Relaxed structures: LaYTaNbO8

Biaxial strain was applied to LaYTaNbO8 in the (001) plane. Positive strain is tensile. Indices refer to the conventional cell of the ordered crystal (P2). The atoms and the rest of the lattice relaxed, so that the only stress is the imposed one.

LaYTaNbO8 (P2), -0.75% biaxial strain in the (001) plane, relaxed in PBEsol (VASP):
{"group": "P2", "cell": {"a": 5.149, "b": 5.506, "c": 5.404, "beta": 96.6}, "sites": [["La", "1a", 0, 0.2343, 0], ["Nb", "1d", 0.5, 0.3077, 0.5], ["O", "2e", 0.2538, 0.0829, 0.3661], ["O", "2e", 0.2557, 0.9089, 0.8444], ["O", "2e", 0.2657, 0.5662, 0.2408], ["O", "2e", 0.2739, 0.4451, 0.7349], ["Ta", "1c", 0.5, 0.6898, 0], ["Y", "1b", 0, 0.7619, 0.5]]}

LaYTaNbO8 (P2), +0.75% biaxial strain in the (001) plane, relaxed in PBEsol (VASP):
{"group": "P2", "cell": {"a": 5.227, "b": 5.589, "c": 5.344, "beta": 96.75}, "sites": [["La", "1a", 0, 0.2344, 0], ["Nb", "1d", 0.5, 0.31, 0.5], ["O", "2e", 0.2536, 0.9035, 0.8474], ["O", "2e", 0.2539, 0.0882, 0.3687], ["O", "2e", 0.2682, 0.5682, 0.2464], ["O", "2e", 0.2789, 0.4424, 0.7419], ["Ta", "1c", 0.5, 0.6878, 0], ["Y", "1b", 0, 0.7633, 0.5]]}

LaYTaNbO8 (P2), +1.5% biaxial strain in the (001) plane, relaxed in PBEsol (VASP):
{"group": "P2", "cell": {"a": 5.266, "b": 5.631, "c": 5.314, "beta": 96.76}, "sites": [["La", "1a", 0, 0.2346, 0], ["Nb", "1d", 0.5, 0.3108, 0.5], ["O", "2e", 0.2528, 0.9007, 0.8484], ["O", "2e", 0.254, 0.091, 0.3695], ["O", "2e", 0.2695, 0.5694, 0.2492], ["O", "2e", 0.2816, 0.4407, 0.7457], ["Ta", "1c", 0.5, 0.687, 0], ["Y", "1b", 0, 0.764, 0.5]]}

LaYTaNbO8 (P2), +1.5% biaxial strain in the (001) plane, other dimensions held, relaxed in PBEsol (VASP):
{"group": "P2", "cell": {"a": 5.266, "b": 5.631, "c": 5.375, "beta": 96.79}, "sites": [["La", "1a", 0, 0.2341, 0], ["Nb", "1d", 0.5, 0.3117, 0.5], ["O", "2e", 0.2529, 0.8996, 0.8489], ["O", "2e", 0.2534, 0.0923, 0.3702], ["O", "2e", 0.2695, 0.57, 0.2484], ["O", "2e", 0.2819, 0.4399, 0.7452], ["Ta", "1c", 0.5, 0.686, 0], ["Y", "1b", 0, 0.7648, 0.5]]}
